Crystal record: Ga2Al2NSb3 (Cm)

Ga2Al2NSb3 was derived from Ga2Al2PSb3 (Cm; itself made from GaSb by substitution) by replacing P by N.

How was it computed?
We optimised the atoms and lattice with plane-wave r2SCAN, keeping the symmetry. For comparison we relaxed it with PBEsol and the machine-learned potential PET-OMat-S.

Computing times, on virtual CPUs of a shared Intel Xeon server
Method | k-points | One run
r2SCAN | 10×10×6 | 3 min on 8 CPUs
PBEsol | 10×10×6 | 2.5 min on 4 CPUs
HSE06 | 10×10×6 | 3.3 min on 16 CPUs
PET-OMat-S | n/a | under 1 s on 1 CPU
One run is the wall time to compute the 8-atom cell from scratch, at fixed geometry with those k-points, plus any analysis of its bands, orbitals and charges, which differs between methods.

The density of states is a broadened average over interpolated bands, and can be 20% or more from the value at the Fermi level itself.

Where are the atoms?
{"space_group": "Cm (No. 8)", "abc_angstrom": [13.37, 3.995, 7.135], "angles": [90, 100.58, 90], "sites": [["Al", "2a", 0.9894, 0, 0.0009], ["Al", "2a", 0.2283, 0, 0.6779], ["N", "2a", 0.6906, 0, 0.5648], ["Ga", "2a", 0.5402, 0, 0.5143], ["Ga", "2a", 0.7403, 0, 0.3127], ["Sb", "2a", 0.9423, 0, 0.3335], ["Sb", "2a", 0.4295, 0, 0.782], ["Sb", "2a", 0.1894, 0, 0.0639]]}

What does the calculation predict?
Property | r2SCAN | PBEsol | PET-OMat-S
Formation energy (eV/atom) | −0.114 | −0.041 | −0.047
Volume per atom (Å³) | 23.42 | 23.09 | 24.03
Bulk modulus (GPa) | n/a | n/a | 57
Density of states at E_F (states/eV per atom) | 0.11 | 0.15 | n/a
Highest phonon at Γ (cm⁻¹) | 528 | 521 | 497

It has no band gap in r2SCAN. It has none in HSE06 either.

What is known of its stability?
At 0 K, r2SCAN finds it unstable, with imaginary vibration at the zone centre (down to 71i cm⁻¹), though PBEsol finds no imaginary vibration at the zone centre.